Monoclinic Fe4Ir2PtNi from first principles

This crystal was built from Fe4Co2PtNi (C2/m; itself made from NiFe by substitution) by replacing Co by Ir.

The geometry is from PBE (VASP, 500 eV cutoff) under symmetry constraints. Single-point runs followed with LAK (VASP). Values from the machine-learned potential MACE-MPA-0 follow a separate relaxation.

Computing times, on virtual CPUs of a shared server
Method | k-points | One run
PBE (VASP) | 9×9×9 | 2.7 min on 16 CPUs
LAK (VASP) | 9×9×9 | 15 min on 16 CPUs
MACE-MPA-0 | n/a | under 1 s on 1 CPU
One run is the wall time to compute the 8-atom cell from scratch, at fixed geometry with those k-points, plus any analysis of its bands, orbitals and charges, which differs between methods.

The density of states is a broadened average over interpolated bands, and can be 20% or more from the value at the Fermi level itself. The spins were started parallel, and another order may lie lower.

The crystal is monoclinic (C2/m). Its primitive cell in POSCAR format:
Fe4Ir2PtNi
1.0
-2.6517 -4.539 0.0216
2.6517 -4.539 0.0216
0 1.4436 4.3003
Fe Ir Ni Pt
4 2 1 1
Direct
0 0.5 0
0.2568 0.7432 0.5
0.5 0 0
0.7432 0.2568 0.5
0.7459 0.7459 0.49
0.2541 0.2541 0.51
0.5 0.5 0
0 0 0

At 0 K, MACE-MPA-0 finds no imaginary vibration in a supercell of 64 atoms.

Property | PBE | MACE-MPA-0 | LAK
Formation energy (eV/atom) | −0.081 | −0.077 | n/a
Spin moment per atom (μB) | 1.45 | n/a | 1.87
Volume per atom (Å³) | 12.96 | 13.12 | n/a
Bulk modulus (GPa) | n/a | 192 | n/a
Density of states at E_F (states/eV per atom) | 1.05 | n/a | 0.83

It has no band gap in PBE, and the states at the Fermi level are mainly Fe d and Ir d.